Relaxed structures: BaTiO2S

In BaTiO2S, every Ti atom was replaced by Sn or Hf. Each began in the structure of BaTiO2S, and the atoms and the lattice relaxed within its symmetry.

BaTiO2S (Pm), unstable to distortion according to a learned potential, relaxed in PBE (VASP):
{"group": "Pm", "cell": {"a": 4.913, "b": 3.793, "c": 4.994, "beta": 90.22}, "sites": [["Ba", "1a", 0.0159, 0, 0.0816], ["O", "1a", 0.4725, 0, 0.4605], ["O", "1b", 0.9201, 0.5, 0.4693], ["S", "1b", 0.5052, 0.5, 0.9718], ["Ti", "1b", 0.5662, 0.5, 0.4966]]}

BaSnO2S (Pm), held on the lattice of BaTiO2S, relaxed in PBE (VASP):
{"group": "Pm", "cell": {"a": 4.914, "b": 3.794, "c": 4.992, "beta": 90.23}, "sites": [["Ba", "1a", 0.029, 0, 0.0678], ["O", "1a", 0.4142, 0, 0.4646], ["O", "1b", 0.9596, 0.5, 0.4567], ["S", "1b", 0.5176, 0.5, 0.9851], ["Sn", "1b", 0.5594, 0.5, 0.5057]]}
